Relaxed structures: Y3O4Cl

In Y3O4Cl, every Y atom was replaced by Ga or In. Each began in the structure of Y3O4Cl, and the atoms and the lattice relaxed within its symmetry.

In3O4Cl (P4/mmm), held on the lattice of Y3O4Cl, relaxed in PBEsol (VASP):
{"group": "P4/mmm", "cell": {"a": 3.857, "c": 8.785}, "sites": [["Cl", "1b", 0, 0, 0.5], ["In", "1a", 0, 0, 0], ["In", "2h", 0.5, 0.5, 0.2442], ["O", "4i", 0, 0.5, 0.1512]]}
